Relaxed structures: B2CS

Films of B2CS with (110) faces were cut to different thicknesses. Each has the bulk's composition, and bare surfaces. Indices refer to the conventional cell of the ordered crystal (I-42d). The in-plane lattice was held at the bulk's, and all atoms relaxed.

B2CS (I-42d), relaxed in r2SCAN+rVV10:
{"group": "I-42d", "cell": {"a": 4.144, "c": 8.192}, "sites": [["B", "8d", 0.1853, 0.75, 0.125], ["C", "4a", 0, 0, 0], ["S", "4b", 0, 0, 0.5]]}

The (110) surface of B2CS (I-42d), 5.8 Å film, relaxed in HSE06:
16
Lattice="5.0228 0.0009 0 -1.6275 4.7519 0 0 0 17.7521" pbc="T T F"
S 2.5 0.022 6.471
C 4.102 2.445 6.765
B -0.725 3.906 6.867
B 2.717 1.88 7.081
B 0.191 1.881 7.623
S 4.94 0.057 8.041
C 1.642 2.407 8.102
B 1.539 4.038 8.278
B 2.353 1.662 9.474
C 2.456 0.031 9.65
S 4.126 2.433 9.711
B -0.623 4.257 10.129
B 1.904 4.256 10.671
B 0.088 1.53 10.885
C 4.916 0.069 10.987
S 1.686 2.398 11.281

The (110) surface of B2CS (I-42d), 5.8 Å film, relaxed in PBEsol:
16
Lattice="5.0214 0 0 -1.6279 4.7502 0 0 0 17.7521" pbc="T T F"
S 2.516 0.022 6.48
C 4.091 2.439 6.789
B -0.716 3.904 6.872
B 2.702 1.874 7.092
B 0.167 1.892 7.708
S 4.954 0.048 8.072
C 1.638 2.408 8.119
B 1.546 4.039 8.288
B 2.36 1.664 9.464
C 2.452 0.033 9.633
S 4.14 2.423 9.68
B -0.647 4.267 10.044
B 1.888 4.249 10.66
B 0.098 1.529 10.88
C 4.905 0.064 10.963
S 1.702 2.397 11.272

The (110) surface of B2CS (I-42d), 5.8 Å film, relaxed in r2SCAN:
16
Lattice="5.0419 0.0033 0 -1.6314 4.7707 0 0 0 17.7521" pbc="T T F"
S 2.505 0.024 6.453
C 4.118 2.458 6.764
B -0.726 3.921 6.856
B 2.729 1.893 7.072
B 0.192 1.89 7.622
S 4.96 0.06 8.03
C 1.651 2.415 8.098
B 1.551 4.05 8.279
B 2.367 1.665 9.473
C 2.467 0.029 9.654
S 4.144 2.446 9.722
B -0.624 4.276 10.13
B 1.913 4.279 10.68
B 0.089 1.536 10.896
C 4.933 0.073 10.989
S 1.689 2.41 11.299

The (110) surface of B2CS (I-42d), 5.8 Å film, relaxed in r2SCAN+rVV10:
16
Lattice="5.0363 0.003 0 -1.6298 4.7653 0 0 0 17.7521" pbc="T T F"
S 2.504 0.024 6.453
C 4.113 2.454 6.763
B -0.726 3.917 6.856
B 2.724 1.89 7.071
B 0.189 1.889 7.628
S 4.957 0.059 8.036
C 1.649 2.412 8.1
B 1.549 4.046 8.28
B 2.364 1.664 9.472
C 2.464 0.03 9.652
S 4.142 2.441 9.716
B -0.626 4.272 10.124
B 1.909 4.273 10.681
B 0.089 1.535 10.896
C 4.928 0.072 10.989
S 1.689 2.407 11.299

The (110) surface of B2CS (I-42d), 7.3 Å film, relaxed in HSE06:
20
Lattice="5.0228 0.0009 0 -1.6275 4.7519 0 0 0 19.2115" pbc="T T F"
S 2.542 0.036 6.487
C 4.102 2.443 6.816
B -0.676 3.879 6.867
B 2.701 1.899 7.105
B 0.128 1.93 7.864
S 4.99 0.045 8.129
C 1.644 2.42 8.116
B 1.572 4.048 8.308
B 2.412 1.655 9.426
C 2.482 0.021 9.606
S 4.206 2.379 9.606
B -0.714 4.31 9.786
B 1.774 4.33 10.904
C 4.964 0.037 11.095
S 1.645 2.393 11.083
B -0.087 1.63 11.348
B -0.851 3.957 12.106
B 2.832 1.759 12.345
C 4.112 2.457 12.396
S 0.861 4.712 12.725

The (110) surface of B2CS (I-42d), 7.3 Å film, relaxed in PBEsol:
20
Lattice="5.0214 0 0 -1.6279 4.7502 0 0 0 19.2115" pbc="T T F"
S 2.551 0.035 6.487
C 4.096 2.442 6.824
B -0.676 3.886 6.862
B 2.696 1.889 7.111
B 0.126 1.927 7.872
S 4.99 0.043 8.128
C 1.641 2.419 8.122
B 1.57 4.047 8.31
B 2.411 1.654 9.424
C 2.482 0.02 9.606
S 4.204 2.377 9.606
B -0.714 4.308 9.788
B 1.771 4.328 10.901
C 4.962 0.039 11.09
S 1.645 2.391 11.083
B -0.086 1.631 11.339
B -0.844 3.962 12.1
B 2.822 1.754 12.35
C 4.108 2.459 12.388
S 0.863 4.701 12.724

The (110) surface of B2CS (I-42d), 7.3 Å film, relaxed in r2SCAN:
20
Lattice="5.0419 0.0033 0 -1.6314 4.7707 0 0 0 19.2115" pbc="T T F"
S 2.545 0.039 6.463
C 4.118 2.458 6.803
B -0.677 3.897 6.849
B 2.715 1.914 7.089
B 0.131 1.94 7.848
S 5.012 0.049 8.116
C 1.654 2.429 8.108
B 1.583 4.06 8.307
B 2.423 1.661 9.423
C 2.494 0.021 9.606
S 4.222 2.391 9.606
B -0.712 4.328 9.788
B 1.788 4.347 10.904
C 4.985 0.038 11.104
S 1.652 2.401 11.096
B -0.088 1.634 11.364
B -0.857 3.969 12.122
B 2.841 1.768 12.363
C 4.125 2.468 12.408
S 0.862 4.737 12.749

The (110) surface of B2CS (I-42d), 7.3 Å film, relaxed in r2SCAN+rVV10:
20
Lattice="5.0363 0.003 0 -1.6298 4.7653 0 0 0 19.2115" pbc="T T F"
S 2.544 0.039 6.463
C 4.114 2.454 6.801
B -0.677 3.894 6.848
B 2.71 1.91 7.088
B 0.13 1.938 7.849
S 5.006 0.049 8.117
C 1.652 2.426 8.109
B 1.581 4.056 8.308
B 2.419 1.659 9.423
C 2.491 0.021 9.606
S 4.217 2.389 9.606
B -0.712 4.323 9.789
B 1.785 4.342 10.903
C 4.98 0.038 11.103
S 1.65 2.398 11.094
B -0.088 1.633 11.363
B -0.855 3.966 12.123
B 2.837 1.765 12.363
C 4.122 2.465 12.41
S 0.861 4.73 12.749

The (110) surface of B2CS (I-42d), 8.8 Å film, relaxed in HSE06:
24
Lattice="5.0228 0.0009 0 -1.6275 4.7519 0 0 0 20.6709" pbc="T T F"
S 2.535 0.027 6.461
C 4.109 2.428 6.829
B -0.669 3.87 6.886
B 2.704 1.883 7.093
B 0.154 1.903 7.814
S 4.988 0.034 8.132
C 1.644 2.416 8.076
B 1.561 4.036 8.283
B 2.386 1.653 9.403
C 2.48 0.017 9.573
S 4.177 2.377 9.647
B -0.711 4.31 9.818
B 1.801 4.311 10.853
S 1.666 2.376 11.024
C 4.992 0.018 11.098
B -0.125 1.653 11.268
B -0.95 4.035 12.388
S 2.477 0.034 12.539
C 4.155 2.416 12.595
B 2.666 1.904 12.857
B 0.192 1.882 13.578
C 1.598 2.427 13.842
B 1.843 3.87 13.785
S 0.023 0.026 14.21

The (110) surface of B2CS (I-42d), 8.8 Å film, relaxed in PBEsol:
24
Lattice="5.0214 0 0 -1.6279 4.7502 0 0 0 20.6709" pbc="T T F"
S 2.543 0.024 6.467
C 4.101 2.425 6.843
B -0.668 3.874 6.886
B 2.696 1.873 7.102
B 0.146 1.904 7.842
S 4.989 0.032 8.136
C 1.639 2.415 8.087
B 1.561 4.035 8.288
B 2.39 1.651 9.402
C 2.481 0.017 9.576
S 4.181 2.376 9.641
B -0.71 4.31 9.817
B 1.801 4.31 10.854
S 1.671 2.376 11.03
C 4.992 0.017 11.095
B -0.121 1.651 11.269
B -0.95 4.035 12.383
S 2.478 0.033 12.535
C 4.149 2.415 12.584
B 2.656 1.904 12.829
B 0.185 1.873 13.568
C 1.59 2.425 13.828
B 1.843 3.874 13.785
S 0.033 0.024 14.204

The (110) surface of B2CS (I-42d), 8.8 Å film, relaxed in r2SCAN:
24
Lattice="5.0419 0.0033 0 -1.6314 4.7707 0 0 0 20.6709" pbc="T T F"
S 2.536 0.03 6.434
C 4.125 2.442 6.812
B -0.671 3.887 6.865
B 2.717 1.898 7.072
B 0.159 1.912 7.79
S 5.009 0.038 8.115
C 1.653 2.425 8.061
B 1.571 4.048 8.279
B 2.394 1.659 9.398
C 2.49 0.017 9.569
S 4.193 2.388 9.647
B -0.709 4.327 9.819
B 1.812 4.329 10.852
S 1.672 2.386 11.024
C 5.011 0.019 11.102
B -0.127 1.657 11.273
B -0.95 4.046 12.392
S 2.488 0.036 12.556
C 4.174 2.427 12.61
B 2.68 1.914 12.881
B 0.196 1.896 13.599
B 1.85 3.888 13.806
C 1.604 2.44 13.859
S 0.015 0.028 14.237

The (110) surface of B2CS (I-42d), 8.8 Å film, relaxed in r2SCAN+rVV10:
24
Lattice="5.0363 0.003 0 -1.6298 4.7653 0 0 0 20.6709" pbc="T T F"
S 2.536 0.029 6.435
C 4.121 2.438 6.811
B -0.67 3.883 6.865
B 2.713 1.894 7.072
B 0.159 1.909 7.79
S 5.003 0.037 8.118
C 1.651 2.422 8.063
B 1.569 4.044 8.28
B 2.391 1.658 9.398
C 2.487 0.017 9.57
S 4.187 2.385 9.647
B -0.709 4.322 9.82
B 1.809 4.324 10.851
S 1.669 2.383 11.024
C 5.005 0.019 11.101
B -0.127 1.656 11.273
B -0.949 4.042 12.391
S 2.485 0.036 12.553
C 4.169 2.424 12.608
B 2.677 1.911 12.881
B 0.195 1.892 13.599
B 1.848 3.885 13.806
C 1.603 2.436 13.86
S 0.018 0.028 14.236

The (110) surface of B2CS (I-42d), 10.2 Å film, relaxed in HSE06:
28
Lattice="5.0228 0.0009 0 -1.6275 4.7519 0 0 0 22.1304" pbc="T T F"
S 2.543 0.035 6.447
C 4.121 2.433 6.835
B -0.658 3.876 6.877
B 2.716 1.887 7.098
B 0.161 1.907 7.832
S 4.997 0.038 8.118
C 1.657 2.418 8.098
B 1.572 4.043 8.277
B 2.409 1.651 9.422
C 2.488 0.02 9.554
S 4.195 2.383 9.645
B -0.706 4.319 9.795
B 1.792 4.337 10.844
C 4.995 0.021 11.065
S 1.666 2.399 11.065
B -0.126 1.652 11.286
B -0.92 4.02 12.335
S 2.502 0.011 12.486
C 4.183 2.393 12.576
B 2.614 1.939 12.709
B 0.08 1.955 13.853
S 4.98 0.014 14.012
C 1.646 2.401 14.032
B 1.643 3.982 14.299
B 2.49 1.572 15.033
C 2.43 0.065 15.296
B -0.484 4.119 15.254
S 4.186 2.336 15.683

The (110) surface of B2CS (I-42d), 10.2 Å film, relaxed in PBEsol:
28
Lattice="5.0214 0 0 -1.6279 4.7502 0 0 0 22.1304" pbc="T T F"
S 2.55 0.032 6.452
C 4.112 2.428 6.846
B -0.658 3.879 6.877
B 2.706 1.877 7.104
B 0.153 1.906 7.856
S 4.996 0.034 8.122
C 1.651 2.415 8.106
B 1.57 4.041 8.282
B 2.408 1.649 9.42
C 2.488 0.019 9.557
S 4.196 2.38 9.641
B -0.706 4.317 9.796
B 1.792 4.333 10.845
C 4.994 0.019 11.065
S 1.666 2.397 11.065
B -0.125 1.65 11.285
B -0.919 4.018 12.335
S 2.502 0.009 12.49
C 4.182 2.39 12.574
B 2.614 1.938 12.711
B 0.08 1.955 13.849
S 4.981 0.013 14.008
C 1.644 2.405 14.025
B 1.64 3.987 14.275
B 2.495 1.581 15.026
C 2.429 0.073 15.284
B -0.489 4.115 15.254
S 4.19 2.327 15.679

The (110) surface of B2CS (I-42d), 10.2 Å film, relaxed in r2SCAN:
28
Lattice="5.0419 0.0033 0 -1.6314 4.7707 0 0 0 22.1304" pbc="T T F"
S 2.544 0.04 6.415
C 4.139 2.448 6.814
B -0.659 3.893 6.852
B 2.73 1.903 7.073
B 0.167 1.917 7.804
S 5.018 0.042 8.098
C 1.667 2.427 8.08
B 1.582 4.056 8.271
B 2.419 1.656 9.412
C 2.498 0.02 9.546
S 4.212 2.395 9.641
B -0.705 4.338 9.792
B 1.802 4.357 10.842
C 5.013 0.024 11.065
S 1.674 2.41 11.065
B -0.127 1.657 11.289
B -0.921 4.035 12.338
S 2.511 0.013 12.49
C 4.201 2.404 12.585
B 2.628 1.949 12.719
B 0.087 1.962 13.859
S 4.998 0.014 14.033
C 1.655 2.41 14.05
B 1.651 3.995 14.326
B 2.495 1.574 15.057
C 2.437 0.065 15.316
B -0.486 4.135 15.278
S 4.197 2.354 15.715

The (110) surface of B2CS (I-42d), 10.2 Å film, relaxed in r2SCAN+rVV10:
28
Lattice="5.0363 0.003 0 -1.6298 4.7653 0 0 0 22.1304" pbc="T T F"
S 2.544 0.04 6.416
C 4.135 2.443 6.814
B -0.658 3.89 6.853
B 2.726 1.899 7.074
B 0.167 1.914 7.806
S 5.012 0.042 8.101
C 1.665 2.424 8.083
B 1.581 4.052 8.273
B 2.416 1.655 9.413
C 2.495 0.021 9.547
S 4.207 2.392 9.642
B -0.705 4.333 9.793
B 1.799 4.352 10.842
C 5.007 0.024 11.065
S 1.671 2.407 11.065
B -0.127 1.656 11.289
B -0.921 4.031 12.337
S 2.507 0.013 12.488
C 4.196 2.401 12.584
B 2.624 1.947 12.717
B 0.086 1.96 13.857
S 4.992 0.013 14.029
C 1.653 2.407 14.048
B 1.65 3.99 14.325
B 2.494 1.574 15.056
C 2.435 0.065 15.317
B -0.487 4.13 15.277
S 4.194 2.349 15.714
